Crystal record: TiCu (Amm2)

The starting structure is that of Ti (P6_3/mmc), with 1/2 of the Ti replaced by Cu in one ordered arrangement.

We optimised the atoms and lattice with plane-wave PBE in VASP, keeping the symmetry. For comparison we relaxed it with the machine-learned potential SevenNet-0.

Computing times, on virtual CPUs of a shared server
Method | k-points | One run
PBE (VASP) | 12×8×12 | 3.6 min on 2 CPUs
MS2 (VASP) | 12×8×12 | 13 min on 6 CPUs
SevenNet-0 | n/a | under 1 s on 1 CPU
One run is the wall time to compute the 6-atom cell from scratch, at fixed geometry with those k-points, plus any analysis of its bands, orbitals and charges, which differs between methods.

The density of states is a broadened average over interpolated bands, and can be 20% or more from the value at the Fermi level itself. The k-mesh alone can make changes of about 3% in the density of states, so its trend here is hardly resolved.

Formation energy (eV/atom): PBE gives 0.032, SevenNet-0 gives −0.076
Bulk modulus (GPa): SevenNet-0 gives 107
Density of states within 0.4 eV of E_F (states/eV per atom): PBE gives 1.02

The force field EAM has no result, as its cell changes shape by over a third as it relaxes.

At 0 K, SevenNet-0 finds no imaginary vibration in a supercell of 48 atoms. In PBE it is unstable against its elements.

{"space_group": "Amm2 (No. 38)", "abc_angstrom": [4.471, 2.747, 14.282], "angles": [90, 90, 90], "sites": [["Ti", "2a", 0, 0, 0.8806], ["Ti", "2b", 0.5, 0, 0.4456], ["Ti", "2a", 0, 0, 0.5592], ["Cu", "2a", 0, 0, 0.2211], ["Cu", "2b", 0.5, 0, 0.7728], ["Cu", "2b", 0.5, 0, 0.1208]]}